Relaxed structures: MgAg

Hydrostatic pressure was applied to MgAg. The atoms and the lattice relaxed at each pressure.

MgAg (Pm-3m), relaxed in PBE+D3(BJ) (VASP):
{"group": "Pm-3m", "cell": {"a": 3.268}, "sites": [["Ag", "1a", 0, 0, 0], ["Mg", "1b", 0.5, 0.5, 0.5]]}

MgAg (Pm-3m), relaxed in r2SCAN+rVV10 (VASP):
{"group": "Pm-3m", "cell": {"a": 3.287}, "sites": [["Ag", "1a", 0, 0, 0], ["Mg", "1b", 0.5, 0.5, 0.5]]}

MgAg (Pm-3m), at 4 GPa, relaxed in PBEsol (GPAW):
{"group": "Pm-3m", "cell": {"a": 3.23}, "sites": [["Ag", "1a", 0, 0, 0], ["Mg", "1b", 0.5, 0.5, 0.5]]}

MgAg (Pm-3m), at 4 GPa, relaxed in PBE+D3(BJ) (VASP):
{"group": "Pm-3m", "cell": {"a": 3.216}, "sites": [["Ag", "1a", 0, 0, 0], ["Mg", "1b", 0.5, 0.5, 0.5]]}

MgAg (Pm-3m), at 8 GPa, relaxed in PBEsol (GPAW):
{"group": "Pm-3m", "cell": {"a": 3.187}, "sites": [["Ag", "1a", 0, 0, 0], ["Mg", "1b", 0.5, 0.5, 0.5]]}

MgAg (Pm-3m), at 8 GPa, relaxed in PBE+D3(BJ) (VASP):
{"group": "Pm-3m", "cell": {"a": 3.174}, "sites": [["Ag", "1a", 0, 0, 0], ["Mg", "1b", 0.5, 0.5, 0.5]]}

MgAg (Pm-3m), at 12 GPa, relaxed in PBEsol (GPAW):
{"group": "Pm-3m", "cell": {"a": 3.151}, "sites": [["Ag", "1a", 0, 0, 0], ["Mg", "1b", 0.5, 0.5, 0.5]]}

MgAg (Pm-3m), at 12 GPa, relaxed in PBE+D3(BJ) (VASP):
{"group": "Pm-3m", "cell": {"a": 3.139}, "sites": [["Ag", "1a", 0, 0, 0], ["Mg", "1b", 0.5, 0.5, 0.5]]}

MgAg (Pm-3m), at 12 GPa, relaxed in r2SCAN+rVV10 (VASP):
{"group": "Pm-3m", "cell": {"a": 3.156}, "sites": [["Ag", "1a", 0, 0, 0], ["Mg", "1b", 0.5, 0.5, 0.5]]}
